CdMnTi2O6 (R3)

The starting structure is that of CdTiO3 (R-3), with half of the Cd replaced by Mn in one ordered arrangement.

Quantum ESPRESSO relaxed the cell in PBE, with SPMS 1.0 norm-conserving PBE pseudopotentials, cutoffs of 80 Ry for the orbitals and 320 Ry for the density, and Gaussian smearing of 0.02 eV. That geometry also served for LDA+U (VASP; U = 3 eV on Ti d, U = 4 eV on Mn d). A copy was also relaxed with the machine-learned potential MACE-MPA-0.

Computing times, on virtual CPUs of a shared server
Method | k-points | One run
PBE (Quantum ESPRESSO) | 6×6×6 | 5.7 min on 8 CPUs
LDA+U (VASP) | 6×6×6 | not given
r2SCAN (VASP) | 6×6×6 | not given
MACE-MPA-0 | n/a | under 1 s on 1 CPU
One run is the wall time to compute the 10-atom cell from scratch, at fixed geometry with those k-points, plus any analysis of its bands, orbitals and charges, which differs between methods.

The formation energy's elemental references include antiferromagnetic fcc Mn. The spins were started parallel, and another order may lie lower.

Property | Method and value
Band gap (eV) | PBE gives 1.49, LDA+U gives 2.43
Formation energy (eV/atom) | PBE gives −2.345
Spin moment per atom (μB) | PBE gives 0.50, LDA+U gives 0.50
Volume per atom (Å³) | PBE gives 11.52, MACE-MPA-0 gives 11.76
Bulk modulus (GPa) | MACE-MPA-0 gives 165

In PBE the conduction edge is mainly Ti d. In GPAW, PBE gives a band gap of 1.35 eV.

At 0 K, MACE-MPA-0 finds no imaginary vibration in a supercell of 80 atoms.

data_CdMnTi2O6
_symmetry_space_group_name_H-M 'R3'
_symmetry_Int_Tables_number 146
_cell_length_a 5.225
_cell_length_b 5.225
_cell_length_c 14.615
_cell_angle_alpha 90
_cell_angle_beta 90
_cell_angle_gamma 120
loop_
_atom_site_label
_atom_site_fract_x
_atom_site_fract_y
_atom_site_fract_z
O1 0.3186 0.266 0.2439
O2 0.3431 0.0293 0.092
Ti1 0 0 0.1469
Ti2 0 0 0.851
Mn1 0 0 0.3595
Cd1 0 0 0.6351